Relaxed structures: CaTiSiO5

One point defect at a time was put into CaTiSiO5: Ti-on-Si antisite; Ca vacancy. The perfect cell has 32 atoms. Its lattice was held, and the atoms relaxed.

CaTiSiO5 (C2/c), relaxed in PBEsol (Quantum ESPRESSO):
{"group": "C2/c", "cell": {"a": 6.565, "b": 8.682, "c": 7.041, "beta": 113.87}, "sites": [["Ca", "4e", 0, 0.1709, 0.25], ["O", "4e", 0, 0.4297, 0.25], ["O", "8f", 0.1022, 0.2876, 0.6161], ["O", "8f", 0.1858, 0.0636, 0.9112], ["Si", "4e", 0, 0.1809, 0.75], ["Ti", "4b", 0, 0.5, 0]]}

A neutral Ti-on-Si antisite in CaTiSiO5 (C2/c), 32-atom cell, relaxed in PBEsol (Quantum ESPRESSO):
32
Lattice="6.5648 0 0.0095 -0.4242 -4.3408 -6.4393 -0.4242 4.3408 -6.4393" pbc="T T T"
Ti 2.476 0 -12.863
O 1.752 0.603 -11.27
O 5.778 0.584 -10.191
Ti 1.036 -0.005 -9.67
O 2.835 -0.596 -9.105
O 1.492 1.786 -9.005
O 4.627 -2.507 -8.904
Ca 0.29 -2.819 -8.048
Si 3.573 -1.596 -8.043
O 0.29 -0.576 -8.048
Ca 3.573 1.439 -8.043
Ti 0.29 2.752 -8.048
O 2.519 -2.507 -7.183
O 5.654 1.786 -7.081
O 4.311 -0.596 -6.981
O 1.059 3.908 -6.931
Ti 6.109 -0.005 -6.417
O 4.702 -3.793 -5.854
O 1.367 0.584 -5.896
O -0.061 -1.843 -5.69
O 3.179 2.502 -5.671
Ca 2.186 -1.492 -4.897
Si 5.454 -2.766 -4.819
O 5.394 0.603 -4.816
Si 2.116 1.575 -4.828
Ca 5.384 2.849 -4.75
O 4.391 -1.838 -3.976
O 1.066 2.498 -3.967
O 2.868 0.547 -3.793
Ti 4.67 0 -3.223
O -0.054 -0.433 -2.725
O 3.997 -0.641 -1.604

A neutral Ca vacancy in CaTiSiO5 (C2/c), 32-atom cell, spin-polarized, relaxed in PBEsol (Quantum ESPRESSO):
31
Lattice="6.5648 0 0.0095 -0.4242 -4.3408 -6.4393 -0.4242 4.3408 -6.4393" pbc="T T T"
O 1.719 0.709 -11.265
O 5.757 0.525 -10.239
Ti 0.995 0.135 -9.735
O 4.622 -2.495 -9.054
O 2.707 -0.536 -9.01
O 1.284 1.794 -8.794
Ca 0.318 -2.87 -8.162
Si 3.61 -1.606 -8.14
O 0.202 -0.614 -8.08
Si 0.254 2.735 -7.951
Ca 3.545 1.471 -7.929
O 2.579 -2.547 -7.298
O 4.528 -0.583 -7.216
O 1.156 3.804 -7.081
O 5.805 1.846 -7.027
Ti 2.868 -4.206 -6.356
Ti -0.225 -0.073 -6.307
O 1.456 0.632 -5.95
O 4.671 -3.816 -5.843
O -0.126 -1.881 -5.747
O 3.222 2.538 -5.642
Si 5.426 -2.774 -4.821
O 5.426 0.519 -4.821
Si 2.144 1.61 -4.826
Ca 5.426 2.807 -4.821
O 1.065 2.538 -4.01
O 4.413 -1.881 -3.905
O 2.832 0.632 -3.702
Ti 4.512 -0.073 -3.345
O 6.324 -0.583 -2.426
O 4.085 -0.614 -1.572
